NaInS2 (R3m)

NaInS2 was built from NaScS2 (R3m) by replacing Sc by In.

Method
The geometry is from r2SCAN (VASP, 450 eV cutoff) under symmetry constraints. Single-point runs followed with the hybrid HSE06 (VASP).

Computing times, on virtual CPUs of a shared Intel Xeon server
Method | k-points | One run
r2SCAN (VASP) | 9×9×9 | 93 s on 1 CPU
MS2 (VASP) | 9×9×9 | 2 min on 1 CPU
M06-SX (VASP) | 5×5×5 | 3.3 min on 4 CPUs
HSE06 (VASP) | 5×5×5 | 3.3 min on 4 CPUs
One run is the wall time to compute the 4-atom cell from scratch, at fixed geometry with those k-points, plus any analysis of its bands, orbitals and charges, which differs between methods.

The formation energy's elemental references include the S8 molecule. A mobility here is the drift mobility that phonons alone allow, with no impurities, defects or alloy disorder; a Hall mobility can be 0.6 to 2 times that. It is from the Boltzmann equation at the r2SCAN geometry, with bands fitted to a separate HSE06 run and spin–orbit coupling added. The phonons and couplings are PBEsol's, as the program for them takes no meta-GGA. The phonons are adjusted to match the speeds of sound and zone-centre vibrations of r2SCAN (VASP), and PBEsol's permittivity is lowered by a rule tuned to measured ones. In tests with r2SCAN the mobility was 0.7 to 1.2 times the highest measured one for the purest crystals (Si, Ge, GaAs and InP). Across 33 crystals this ratio was typically 1.3, as it was with PBEsol, and between 0.8 and 5 in four cases out of five. A change of under about 10% can be numerical. For electrons, two kinds of valley lie so close in energy that HSE06's usual error could change the mobility greatly.

Structure
The crystal is trigonal (R3m). Its primitive cell in JSON:
{"lattice_angstrom": [[-1.8981, 3.2877, 0.0], [1.8981, 3.2877, 0.0], [-1.8981, -1.0959, -6.8312]], "species": ["Na", "S", "S", "In"], "fractional": [[0.9992, 0.0015, 0.0023], [0.4254, 0.1493, 0.7239], [0.2362, 0.5276, 0.2914], [0.8307, 0.3386, 0.5079]]}

Properties
Property | Method and value
Band gap (eV) | r2SCAN gives 2.29, HSE06 gives 2.82
Formation energy (eV/atom) | r2SCAN gives −1.080
Volume per atom (Å³) | r2SCAN gives 21.32
Electron mobility at 300 K (mean over directions), in cm²/(V s) | r2SCAN gives 41.2

In r2SCAN the gap is indirect; the valence edge is mainly S p; the conduction edge is mainly In s and S p.

Experiment
A sample of this composition has been made, with a cell that fits R-3m (quoted by Hossain et al., 2020).

Stability
At 0 K, r2SCAN finds no imaginary vibration at the zone centre.